Relaxed structures: Sc3InO6

One point defect at a time was put into Sc3InO6: In vacancy; Li interstitial. The perfect cell has 40 atoms. Its lattice was held, and the atoms relaxed.

A neutral In vacancy in Sc3InO6 (R3), 40-atom cell, spin-polarized, relaxed in PBE (VASP):
{"group": "R3", "cell": {"a": 10.836, "c": 14.507}, "sites": [["In", "9b", 0.0013, 0.4994, 0.6412], ["O", "9b", 0.0026, 0.3491, 0.7503], ["O", "9b", 0.0031, 0.8415, 0.7598], ["O", "9b", 0.0047, 0.148, 0.2494], ["O", "9b", 0.0098, 0.6547, 0.2521], ["O", "9b", 0.0144, 0.8329, 0.0845], ["O", "9b", 0.0212, 0.2205, 0.5829], ["O", "9b", 0.1714, 0.4798, 0.5822], ["O", "9b", 0.1727, 0.6847, 0.0883], ["Sc", "3a", 0, 0, 0.1423], ["Sc", "3a", 0, 0, 0.3556], ["Sc", "3a", 0, 0, 0.8334], ["Sc", "9b", 0.0024, 0.5018, 0.1413], ["Sc", "9b", 0.005, 0.5039, 0.8526], ["Sc", "9b", 0.008, 0.5078, 0.3578]]}

A neutral Li interstitial in Sc3InO6 (R3), 40-atom cell, relaxed in PBE (VASP):
{"group": "R3", "cell": {"a": 10.836, "c": 14.507}, "sites": [["In", "3a", 0, 0, 0.6169], ["In", "9b", 0.0038, 0.4989, 0.641], ["Li", "3a", 0, 0, 0.9948], ["O", "9b", 0.001, 0.8415, 0.748], ["O", "9b", 0.0045, 0.6517, 0.2494], ["O", "9b", 0.0054, 0.3501, 0.7529], ["O", "9b", 0.0087, 0.1516, 0.2571], ["O", "9b", 0.0146, 0.8438, 0.0842], ["O", "9b", 0.0185, 0.2093, 0.5832], ["O", "9b", 0.1677, 0.6833, 0.09], ["O", "9b", 0.1684, 0.022, 0.9163], ["Sc", "3a", 0, 0, 0.1627], ["Sc", "3a", 0, 0, 0.3663], ["Sc", "3a", 0, 0, 0.8276], ["Sc", "9b", 0.0027, 0.5009, 0.854], ["Sc", "9b", 0.1661, 0.8309, 0.689], ["Sc", "9b", 0.1669, 0.3355, 0.4784]]}
